Relaxed structures: Ba2HFBr2

In Ba2HFBr2, every Ba atom was replaced by Ca, Sr or Pb. Each began in the structure of Ba2HFBr2, and the atoms and the lattice relaxed within its symmetry.

Ba2HFBr2 (P-4m2), relaxed in PBEsol (our DFT code):
{"group": "P-4m2", "cell": {"a": 4.475, "c": 7.268}, "sites": [["Ba", "2g", 0, 0.5, 0.1923], ["Br", "2g", 0, 0.5, 0.6547], ["F", "1b", 0.5, 0.5, 0], ["H", "1a", 0, 0, 0]]}

Ba2HFBr2 (P-4m2), relaxed in MS2 (VASP):
{"group": "P-4m2", "cell": {"a": 4.528, "c": 7.372}, "sites": [["Ba", "2g", 0, 0.5, 0.191], ["Br", "2g", 0, 0.5, 0.6545], ["F", "1b", 0.5, 0.5, 0], ["H", "1a", 0, 0, 0]]}

Ba2HFBr2 (P-4m2), relaxed in r2SCANh (our DFT code):
{"group": "P-4m2", "cell": {"a": 4.536, "c": 7.396}, "sites": [["Ba", "2g", 0, 0.5, 0.1909], ["Br", "2g", 0, 0.5, 0.6547], ["F", "1b", 0.5, 0.5, 0], ["H", "1a", 0, 0, 0]]}

Ca2HFBr2 (P-4m2), relaxed in PBEsol (our DFT code) (doubtful: it relaxed to a cell whose proportions differ from the given one's by over 8%):
{"group": "P-4m2", "cell": {"a": 3.818, "c": 8.057}, "sites": [["Br", "2g", 0, 0.5, 0.6731], ["Ca", "2g", 0, 0.5, 0.1601], ["F", "1b", 0.5, 0.5, 0], ["H", "1a", 0, 0, 0]]}

Ca2HFBr2 (P-4m2), relaxed in r2SCAN (our DFT code) (doubtful: two programs disagree under PBEsol):
{"group": "P-4m2", "cell": {"a": 3.851, "c": 8.282}, "sites": [["Br", "2g", 0, 0.5, 0.6781], ["Ca", "2g", 0, 0.5, 0.157], ["F", "1b", 0.5, 0.5, 0], ["H", "1a", 0, 0, 0]]}

Ca2HFBr2 (P-4m2), relaxed in MS2 (VASP):
{"group": "P-4m2", "cell": {"a": 3.842, "c": 8.345}, "sites": [["Br", "2g", 0, 0.5, 0.6803], ["Ca", "2g", 0, 0.5, 0.1558], ["F", "1b", 0.5, 0.5, 0], ["H", "1a", 0, 0, 0]]}

Ca2HFBr2 (P-4m2), relaxed in r2SCANh (our DFT code):
{"group": "P-4m2", "cell": {"a": 3.849, "c": 8.275}, "sites": [["Br", "2g", 0, 0.5, 0.6782], ["Ca", "2g", 0, 0.5, 0.1569], ["F", "1b", 0.5, 0.5, 0], ["H", "1a", 0, 0, 0]]}

Sr2HFBr2 (P-4m2), relaxed in PBEsol (our DFT code):
{"group": "P-4m2", "cell": {"a": 4.184, "c": 7.195}, "sites": [["Br", "2g", 0, 0.5, 0.6498], ["F", "1b", 0.5, 0.5, 0], ["H", "1a", 0, 0, 0], ["Sr", "2g", 0, 0.5, 0.1857]]}

Sr2HFBr2 (P-4m2), relaxed in r2SCAN (our DFT code):
{"group": "P-4m2", "cell": {"a": 4.228, "c": 7.333}, "sites": [["Br", "2g", 0, 0.5, 0.6518], ["F", "1b", 0.5, 0.5, 0], ["H", "1a", 0, 0, 0], ["Sr", "2g", 0, 0.5, 0.1841]]}

Sr2HFBr2 (P-4m2), relaxed in MS2 (VASP):
{"group": "P-4m2", "cell": {"a": 4.233, "c": 7.319}, "sites": [["Br", "2g", 0, 0.5, 0.6508], ["F", "1b", 0.5, 0.5, 0], ["H", "1a", 0, 0, 0], ["Sr", "2g", 0, 0.5, 0.185]]}

Sr2HFBr2 (P-4m2), relaxed in r2SCANh (our DFT code):
{"group": "P-4m2", "cell": {"a": 4.224, "c": 7.323}, "sites": [["Br", "2g", 0, 0.5, 0.6519], ["F", "1b", 0.5, 0.5, 0], ["H", "1a", 0, 0, 0], ["Sr", "2g", 0, 0.5, 0.184]]}

Pb2HFBr2 (P-4m2), unstable to distortion according to a learned potential, relaxed in PBEsol (our DFT code) (doubtful: it relaxed to a cell whose proportions differ from the given one's by over 8%):
{"group": "P-4m2", "cell": {"a": 4.128, "c": 7.477}, "sites": [["Br", "2g", 0, 0.5, 0.6511], ["F", "1b", 0.5, 0.5, 0], ["H", "1a", 0, 0, 0], ["Pb", "2g", 0, 0.5, 0.1862]]}

Pb2HFBr2 (P-4m2), unstable to distortion according to a learned potential, relaxed in r2SCAN (our DFT code):
{"group": "P-4m2", "cell": {"a": 4.157, "c": 7.723}, "sites": [["Br", "2g", 0, 0.5, 0.6567], ["F", "1b", 0.5, 0.5, 0], ["H", "1a", 0, 0, 0], ["Pb", "2g", 0, 0.5, 0.1809]]}

Pb2HFBr2 (P-4m2), unstable to distortion according to a learned potential, relaxed in MS2 (VASP):
{"group": "P-4m2", "cell": {"a": 4.107, "c": 7.669}, "sites": [["Br", "2g", 0, 0.5, 0.6573], ["F", "1b", 0.5, 0.5, 0], ["H", "1a", 0, 0, 0], ["Pb", "2g", 0, 0.5, 0.1799]]}

Pb2HFBr2 (P-4m2), unstable to distortion according to a learned potential, relaxed in r2SCANh (our DFT code):
{"group": "P-4m2", "cell": {"a": 4.154, "c": 7.693}, "sites": [["Br", "2g", 0, 0.5, 0.6573], ["F", "1b", 0.5, 0.5, 0], ["H", "1a", 0, 0, 0], ["Pb", "2g", 0, 0.5, 0.1808]]}

Sr2HFBr2 (P-4m2), held on the lattice of Ba2HFBr2, relaxed in HSE06 (our DFT code):
{"group": "P-4m2", "cell": {"a": 4.536, "c": 7.452}, "sites": [["Br", "2g", 0, 0.5, 0.6658], ["F", "1b", 0.5, 0.5, 0], ["H", "1a", 0, 0, 0], ["Sr", "2g", 0, 0.5, 0.1705]]}

Sr2HFBr2 (P-4m2), held on the lattice of Ba2HFBr2, relaxed in PBEsol (our DFT code):
{"group": "P-4m2", "cell": {"a": 4.475, "c": 7.268}, "sites": [["Br", "2g", 0, 0.5, 0.6604], ["F", "1b", 0.5, 0.5, 0], ["H", "1a", 0, 0, 0], ["Sr", "2g", 0, 0.5, 0.1752]]}

Sr2HFBr2 (P-4m2), held on the lattice of Ba2HFBr2, relaxed in r2SCAN (our DFT code):
{"group": "P-4m2", "cell": {"a": 4.539, "c": 7.405}, "sites": [["Br", "2g", 0, 0.5, 0.6638], ["F", "1b", 0.5, 0.5, 0], ["H", "1a", 0, 0, 0], ["Sr", "2g", 0, 0.5, 0.1724]]}

Sr2HFBr2 (P-4m2), held on the lattice of Ba2HFBr2, relaxed in MS2 (VASP):
{"group": "P-4m2", "cell": {"a": 4.528, "c": 7.372}, "sites": [["Br", "2g", 0, 0.5, 0.6608], ["F", "1b", 0.5, 0.5, 0], ["H", "1a", 0, 0, 0], ["Sr", "2g", 0, 0.5, 0.1751]]}

Sr2HFBr2 (P-4m2), held on the lattice of Ba2HFBr2, relaxed in r2SCANh (our DFT code):
{"group": "P-4m2", "cell": {"a": 4.536, "c": 7.396}, "sites": [["Br", "2g", 0, 0.5, 0.6639], ["F", "1b", 0.5, 0.5, 0], ["H", "1a", 0, 0, 0], ["Sr", "2g", 0, 0.5, 0.1722]]}
